Relaxed structures: VRu2Zn

Hydrostatic pressure was applied to VRu2Zn. The atoms and the lattice relaxed at each pressure.

VRu2Zn (P4/mmm), relaxed in vdW-DF3-opt2 (Quantum ESPRESSO):
{"group": "P4/mmm", "cell": {"a": 2.987, "c": 5.964}, "sites": [["Ru", "2h", 0.5, 0.5, 0.242], ["V", "1a", 0, 0, 0], ["Zn", "1b", 0, 0, 0.5]]}

VRu2Zn (P4/mmm), at 4 GPa, relaxed in r2SCAN (our DFT code):
{"group": "P4/mmm", "cell": {"a": 2.975, "c": 5.913}, "sites": [["Ru", "2h", 0.5, 0.5, 0.2431], ["V", "1a", 0, 0, 0], ["Zn", "1b", 0, 0, 0.5]]}

VRu2Zn (P4/mmm), at 4 GPa, relaxed in PBEsol (our DFT code):
{"group": "P4/mmm", "cell": {"a": 2.96, "c": 5.892}, "sites": [["Ru", "2h", 0.5, 0.5, 0.2433], ["V", "1a", 0, 0, 0], ["Zn", "1b", 0, 0, 0.5]]}

VRu2Zn (P4/mmm), at 4 GPa, relaxed in vdW-DF3-opt2 (Quantum ESPRESSO):
{"group": "P4/mmm", "cell": {"a": 2.974, "c": 5.919}, "sites": [["Ru", "2h", 0.5, 0.5, 0.2429], ["V", "1a", 0, 0, 0], ["Zn", "1b", 0, 0, 0.5]]}

VRu2Zn (P4/mmm), at 4 GPa, relaxed in r2SCAN+SOC (our DFT code):
{"group": "P4/mmm", "cell": {"a": 2.975, "c": 5.913}, "sites": [["Ru", "2h", 0.5, 0.5, 0.2431], ["V", "1a", 0, 0, 0], ["Zn", "1b", 0, 0, 0.5]]}

VRu2Zn (P4/mmm), at 4 GPa, relaxed in HSE06 (our DFT code):
{"group": "P4/mmm", "cell": {"a": 2.958, "c": 5.945}, "sites": [["Ru", "2h", 0.5, 0.5, 0.2396], ["V", "1a", 0, 0, 0], ["Zn", "1b", 0, 0, 0.5]]}

VRu2Zn (P4/mmm), at 8 GPa, relaxed in r2SCAN (our DFT code):
{"group": "P4/mmm", "cell": {"a": 2.962, "c": 5.875}, "sites": [["Ru", "2h", 0.5, 0.5, 0.2438], ["V", "1a", 0, 0, 0], ["Zn", "1b", 0, 0, 0.5]]}

VRu2Zn (P4/mmm), at 8 GPa, relaxed in PBEsol (our DFT code):
{"group": "P4/mmm", "cell": {"a": 2.948, "c": 5.855}, "sites": [["Ru", "2h", 0.5, 0.5, 0.244], ["V", "1a", 0, 0, 0], ["Zn", "1b", 0, 0, 0.5]]}

VRu2Zn (P4/mmm), at 8 GPa, relaxed in vdW-DF3-opt2 (Quantum ESPRESSO):
{"group": "P4/mmm", "cell": {"a": 2.961, "c": 5.879}, "sites": [["Ru", "2h", 0.5, 0.5, 0.2437], ["V", "1a", 0, 0, 0], ["Zn", "1b", 0, 0, 0.5]]}

VRu2Zn (P4/mmm), at 8 GPa, relaxed in r2SCAN+SOC (our DFT code):
{"group": "P4/mmm", "cell": {"a": 2.962, "c": 5.874}, "sites": [["Ru", "2h", 0.5, 0.5, 0.2438], ["V", "1a", 0, 0, 0], ["Zn", "1b", 0, 0, 0.5]]}

VRu2Zn (P4/mmm), at 8 GPa, relaxed in HSE06 (our DFT code):
{"group": "P4/mmm", "cell": {"a": 2.947, "c": 5.902}, "sites": [["Ru", "2h", 0.5, 0.5, 0.2406], ["V", "1a", 0, 0, 0], ["Zn", "1b", 0, 0, 0.5]]}

VRu2Zn (P4/mmm), at 12 GPa, relaxed in r2SCAN (our DFT code):
{"group": "P4/mmm", "cell": {"a": 2.95, "c": 5.84}, "sites": [["Ru", "2h", 0.5, 0.5, 0.2445], ["V", "1a", 0, 0, 0], ["Zn", "1b", 0, 0, 0.5]]}

VRu2Zn (P4/mmm), at 12 GPa, relaxed in PBEsol (our DFT code):
{"group": "P4/mmm", "cell": {"a": 2.936, "c": 5.821}, "sites": [["Ru", "2h", 0.5, 0.5, 0.2446], ["V", "1a", 0, 0, 0], ["Zn", "1b", 0, 0, 0.5]]}

VRu2Zn (P4/mmm), at 12 GPa, relaxed in vdW-DF3-opt2 (Quantum ESPRESSO):
{"group": "P4/mmm", "cell": {"a": 2.949, "c": 5.843}, "sites": [["Ru", "2h", 0.5, 0.5, 0.2443], ["V", "1a", 0, 0, 0], ["Zn", "1b", 0, 0, 0.5]]}

VRu2Zn (P4/mmm), at 12 GPa, relaxed in r2SCAN+SOC (our DFT code):
{"group": "P4/mmm", "cell": {"a": 2.95, "c": 5.84}, "sites": [["Ru", "2h", 0.5, 0.5, 0.2444], ["V", "1a", 0, 0, 0], ["Zn", "1b", 0, 0, 0.5]]}

VRu2Zn (P4/mmm), at 12 GPa, relaxed in HSE06 (our DFT code):
{"group": "P4/mmm", "cell": {"a": 2.936, "c": 5.863}, "sites": [["Ru", "2h", 0.5, 0.5, 0.2414], ["V", "1a", 0, 0, 0], ["Zn", "1b", 0, 0, 0.5]]}

VRu2Zn (P4/mmm), at 16 GPa, relaxed in r2SCAN (our DFT code):
{"group": "P4/mmm", "cell": {"a": 2.939, "c": 5.808}, "sites": [["Ru", "2h", 0.5, 0.5, 0.245], ["V", "1a", 0, 0, 0], ["Zn", "1b", 0, 0, 0.5]]}

VRu2Zn (P4/mmm), at 16 GPa, relaxed in PBEsol (our DFT code):
{"group": "P4/mmm", "cell": {"a": 2.925, "c": 5.789}, "sites": [["Ru", "2h", 0.5, 0.5, 0.2451], ["V", "1a", 0, 0, 0], ["Zn", "1b", 0, 0, 0.5]]}

VRu2Zn (P4/mmm), at 16 GPa, relaxed in vdW-DF3-opt2 (Quantum ESPRESSO):
{"group": "P4/mmm", "cell": {"a": 2.937, "c": 5.811}, "sites": [["Ru", "2h", 0.5, 0.5, 0.2448], ["V", "1a", 0, 0, 0], ["Zn", "1b", 0, 0, 0.5]]}

VRu2Zn (P4/mmm), at 16 GPa, relaxed in r2SCAN+SOC (our DFT code):
{"group": "P4/mmm", "cell": {"a": 2.939, "c": 5.808}, "sites": [["Ru", "2h", 0.5, 0.5, 0.2449], ["V", "1a", 0, 0, 0], ["Zn", "1b", 0, 0, 0.5]]}

VRu2Zn (P4/mmm), at 16 GPa, relaxed in HSE06 (our DFT code):
{"group": "P4/mmm", "cell": {"a": 2.925, "c": 5.828}, "sites": [["Ru", "2h", 0.5, 0.5, 0.2421], ["V", "1a", 0, 0, 0], ["Zn", "1b", 0, 0, 0.5]]}
